Computed properties of Sc3HfZr2Ir6 (C2/m)

Sc3HfZr2Ir6 was modelled from ScHfIr2 (Cmmm) by replacing 66.7% of the Hf by Zr in an ordered pattern.

How was it computed?
We optimised the atoms and lattice with plane-wave r2SCAN, keeping the symmetry. For comparison we relaxed it with the hybrid HSE06, PBEsol and the machine-learned potential PET-MAD-S 1.6.

Computing times, on virtual CPUs of a shared Intel Xeon server
Method | k-points | One run
r2SCAN | 6×6×5 | 3.6 min on 2 CPUs
PBEsol | 6×6×5 | 4.2 min on 1 CPU
HSE06 | 6×6×5 | 4 min on 12 CPUs
HISS | 6×6×5 | 3.5 min on 12 CPUs
PET-MAD-S 1.6 | n/a | under 1 s on 1 CPU
One run is the wall time to compute the 12-atom cell from scratch, at fixed geometry with those k-points, plus any analysis of its bands, orbitals and charges, which differs between methods.

HSE06 tends to make a metal's bands too wide and its moments too large, so a GGA is often nearer to measurement. The density of states is a broadened average over interpolated bands, and can be 20% or more from the value at the Fermi level itself.

Where are the atoms?
data_Sc3HfZr2Ir6
_symmetry_space_group_name_H-M 'C2/m'
_symmetry_Int_Tables_number 12
_cell_length_a 8.852
_cell_length_b 6.994
_cell_length_c 7.003
_cell_angle_alpha 90
_cell_angle_beta 108.37
_cell_angle_gamma 90
loop_
_atom_site_label
_atom_site_fract_x
_atom_site_fract_y
_atom_site_fract_z
Sc1 0.1678 0 0.1677
Sc2 0 0.5 0.5
Hf1 0 0 0.5
Zr1 0.6659 0 0.1667
Ir1 0.4171 0.2534 0.1676
Ir2 0.25 0.25 0.5

What does the calculation predict?
Property | r2SCAN | HSE06 | PBEsol | PET-MAD-S 1.6
Formation energy (eV/atom) | −1.031 | −1.113 | −0.913 | −1.036
Volume per atom (Å³) | 17.15 | 17.05 | 16.78 | 17.26
Bulk modulus (GPa) | n/a | n/a | 198 | 163
Density of states within 0.4 eV of E_F (states/eV per atom) | 0.52 | 0.34 | 0.56 | n/a
Shear modulus (GPa) | n/a | n/a | 73 | 57
Debye temperature from elasticity (K) | n/a | n/a | 302 | 268

It has no band gap in r2SCAN. It has none in HSE06 or HISS either.

What is known of its stability?
At 0 K, r2SCAN finds no imaginary vibration at the zone centre.